Relaxed structures: Ti6BSi2

Biaxial strain was applied to Ti6BSi2 in the (0001) plane. Positive strain is tensile. The atoms and the rest of the lattice relaxed, so that the only stress is the imposed one.

Ti6BSi2 (P-62m), +1% biaxial strain in the (0001) plane, relaxed in PBE (Quantum ESPRESSO):
{"group": "P-62m", "cell": {"a": 6.856, "c": 3.288}, "sites": [["B", "1a", 0, 0, 0], ["Si", "2d", "1/3", "2/3", 0.5], ["Ti", "3f", 0, 0.3992, 0], ["Ti", "3g", 0, 0.7613, 0.5]]}

Ti6BSi2 (P-62m), +2% biaxial strain in the (0001) plane, relaxed in PBE (Quantum ESPRESSO):
{"group": "P-62m", "cell": {"a": 6.924, "c": 3.263}, "sites": [["B", "1a", 0, 0, 0], ["Si", "2d", "1/3", "2/3", 0.5], ["Ti", "3f", 0, 0.3992, 0], ["Ti", "3g", 0, 0.7612, 0.5]]}

Ti6BSi2 (P-62m), +3% biaxial strain in the (0001) plane, relaxed in PBE (Quantum ESPRESSO):
{"group": "P-62m", "cell": {"a": 6.992, "c": 3.236}, "sites": [["B", "1a", 0, 0, 0], ["Si", "2d", "1/3", "2/3", 0.5], ["Ti", "3f", 0, 0.399, 0], ["Ti", "3g", 0, 0.7612, 0.5]]}

Ti6BSi2 (P-62m), +3% biaxial strain in the (0001) plane, other dimensions held, relaxed in PBE (Quantum ESPRESSO):
{"group": "P-62m", "cell": {"a": 6.992, "c": 3.315}, "sites": [["B", "1a", 0, 0, 0], ["Si", "2d", "1/3", "2/3", 0.5], ["Ti", "3f", 0, 0.399, 0], ["Ti", "3g", 0, 0.7624, 0.5]]}
